Relaxed structures: Mn2CoO3

Biaxial strain was applied to Mn2CoO3 in the (001) plane. Positive strain is tensile. Indices refer to the conventional cell of the ordered crystal (Immm). On the cubic axes of the simpler crystal in which Mn and Co aren't told apart, (001) is of the type {110}. The atoms and the rest of the lattice relaxed, so that the only stress is the imposed one.

Mn2CoO3 (Immm), -0.8% biaxial strain in the (001) plane, spin-polarized, relaxed in PBEsol (VASP):
{"group": "Immm", "cell": {"a": 3.014, "b": 4.255, "c": 9.011}, "sites": [["Co", "2c", 0, 0, 0.5], ["Mn", "4i", 0, 0, 0.1631], ["O", "2b", 0, 0.5, 0.5], ["O", "4j", 0, 0.5, 0.1704]]}

Mn2CoO3 (Immm), -1.6% biaxial strain in the (001) plane, spin-polarized, relaxed in PBEsol (VASP):
{"group": "Immm", "cell": {"a": 2.99, "b": 4.221, "c": 9.103}, "sites": [["Co", "2c", 0, 0, 0.5], ["Mn", "4i", 0, 0, 0.1623], ["O", "2b", 0, 0.5, 0.5], ["O", "4j", 0, 0.5, 0.1707]]}

Mn2CoO3 (Immm), -2.4% biaxial strain in the (001) plane, spin-polarized, relaxed in PBEsol (VASP):
{"group": "Immm", "cell": {"a": 2.965, "b": 4.186, "c": 9.196}, "sites": [["Co", "2c", 0, 0, 0.5], ["Mn", "4i", 0, 0, 0.1614], ["O", "2b", 0, 0.5, 0.5], ["O", "4j", 0, 0.5, 0.171]]}

Mn2CoO3 (Immm), -2.4% biaxial strain in the (001) plane, other dimensions held, spin-polarized, relaxed in PBEsol (VASP):
{"group": "Immm", "cell": {"a": 2.965, "b": 4.186, "c": 8.923}, "sites": [["Co", "2c", 0, 0, 0.5], ["Mn", "4i", 0, 0, 0.1618], ["O", "2b", 0, 0.5, 0.5], ["O", "4j", 0, 0.5, 0.1706]]}
